Relaxed structures: Mg2Si

The outermost plane of Mg on both faces of a (110) film of Mg2Si was replaced by Be, Ca or Pb. The film has 15 atoms in its cell. They relaxed, at the in-plane lattice that an earlier step gave it.

A (110) film of Mg2Si, about 11 Å thick, relaxed in PBE (VASP):
15
Lattice="4.4971 0 0 0 6.3598 0 0 0 21.9941" pbc="T T F"
Si 2.249 3.18 6.443
Mg 0 1.725 6.597
Mg 0 4.635 6.597
Si 0 0 8.711
Mg 2.249 1.629 8.728
Mg 2.249 4.731 8.728
Mg 0 1.612 10.997
Si 2.249 3.18 10.997
Mg 0 4.748 10.997
Si 0 0 13.283
Mg 2.249 1.629 13.266
Mg 2.249 4.731 13.266
Mg 0 1.725 15.398
Mg 0 4.635 15.398
Si 2.249 3.18 15.551

A (110) film of Mg2Si, about 11 Å thick, with Be for the outermost Mg, relaxed in PBE (VASP):
15
Lattice="4.4971 0 0 0 6.3598 0 0 0 22.1079" pbc="T T F"
Si 2.249 3.18 6.735
Be 0 2.064 7.373
Be 0 4.296 7.373
Si 0 0 8.598
Mg 2.249 1.549 8.832
Mg 2.249 4.811 8.832
Mg 0 1.563 11.054
Si 2.249 3.18 11.054
Mg 0 4.796 11.054
Mg 2.249 1.549 13.276
Mg 2.249 4.811 13.276
Si 0 0 13.51
Be 0 2.064 14.735
Be 0 4.296 14.735
Si 2.249 3.18 15.373

A (110) film of Mg2Si, about 11 Å thick, with Ca for the outermost Mg, relaxed in PBE (VASP):
15
Lattice="4.4971 0 0 0 6.3598 0 0 0 22.1079" pbc="T T F"
Ca 0 1.57 6.263
Ca 0 4.79 6.263
Si 2.249 3.18 6.521
Si 0 0 8.784
Mg 2.249 1.611 8.803
Mg 2.249 4.749 8.803
Mg 0 1.583 11.054
Si 2.249 3.18 11.054
Mg 0 4.776 11.054
Si 0 0 13.324
Mg 2.249 1.611 13.304
Mg 2.249 4.749 13.304
Si 2.249 3.18 15.586
Ca 0 1.57 15.845
Ca 0 4.79 15.845

A (110) film of Mg2Si, about 11 Å thick, with Pb for the outermost Mg, relaxed in PBE (VASP):
15
Lattice="4.4971 0 0 0 6.3598 0 0 0 22.1079" pbc="T T F"
Pb 0 1.539 6.161
Pb 0 4.82 6.161
Si 2.249 3.18 6.596
Si 0 0 8.811
Mg 2.249 1.599 8.799
Mg 2.249 4.761 8.799
Mg 0 1.608 11.054
Si 2.249 3.18 11.054
Mg 0 4.751 11.054
Si 0 0 13.297
Mg 2.249 1.599 13.309
Mg 2.249 4.761 13.309
Si 2.249 3.18 15.512
Pb 0 1.539 15.947
Pb 0 4.82 15.947
